MoW2Mn6Pt3 (C2/m)

This crystal was modelled from CrMn2Pt (P4/mmm) by replacing Cr by Mo, then replacing 66.7% of the Mo by W in an ordered pattern.

Method
The geometry is from PBEsol (our DFT code, 420 eV cutoff) under symmetry constraints. Values from the machine-learned potential MACE-MPA-0 follow a separate relaxation.

Computing times, on virtual CPUs of a shared AMD EPYC server
Method | k-points | One run
PBEsol (our DFT code) | 7×7×5 | 89 s on 2 CPUs
r2SCAN (VASP) | 7×7×5 | not given
MACE-MPA-0 | n/a | under 1 s on 1 CPU
PBEsol+DMFT (w2dynamics) | 8×8×6 | not given
One run is the wall time to compute the 12-atom cell from scratch, at fixed geometry with those k-points, plus any analysis of its bands, orbitals and charges, which differs between methods. DMFT's k-points and times are for primitive cells, which can have fewer atoms, and one run covers its bands and all the iterations of its loop.

The formation energy's elemental references include antiferromagnetic fcc Mn. Bulk MoW2Mn6Pt3 was computed with parallel spins. At its relaxed geometry under PBEsol, the lower of two antiparallel starts ends within 15 meV per magnetic atom, so the true order is left open. A review of the runs doubts the formation energy from r2SCAN (VASP), as the result may owe much to the strain of another method's geometry.

Structure
The crystal is monoclinic (C2/m). Its primitive cell in fractional coordinates:
a, b, c = 5.218, 5.218, 6.454 Å; α, β, γ = 92.72°, 92.72°, 61.92°
W 0.0007 0.0007 0.0001
W 0.3327 0.3327 0.3332
Mo 0.6667 0.6667 0.6667
Mn 0.9991 0.501 0.9991
Mn 0.3342 0.8323 0.3342
Mn 0.6667 0.1667 0.6667
Mn 0.501 0.9991 0.9991
Mn 0.8323 0.3342 0.3342
Mn 0.1667 0.6667 0.6667
Pt 0.1667 0.1667 0.6667
Pt 0.4999 0.4999 0.0001
Pt 0.8334 0.8334 0.3332

Stability
At 0 K, PBEsol finds no imaginary vibration at the zone centre.

Properties
Formation energy (eV/atom): PBEsol gives −0.135, MACE-MPA-0 gives −0.176
Spin moment per atom (μB): PBEsol gives 0.45
Volume per atom (Å³): PBEsol gives 12.90, MACE-MPA-0 gives 13.93
Bulk modulus (GPa): PBEsol gives 280, MACE-MPA-0 gives 179

It has no band gap in PBEsol, and the states at the Fermi level are mainly Mn d. r2SCAN in our DFT code has no result, as it relaxes the crystal to another structure. The hybrid HSE06 in our DFT code has no result, as its electronic state failed the program's own checks. Dynamical mean-field theory (PBEsol+DMFT in w2dynamics; U = 6 eV and J = 0.76 eV on Mn d; U = 3.2 eV and J = 0.53 eV on Mo d) describes the paramagnet at 600 K. Such results depend on U and J. The paramagnet is a metal whose quasiparticles are damped, so its mass enhancement is rough. It has a mass enhancement of 2.3 and unscreened d moments of up to 1.1 μB.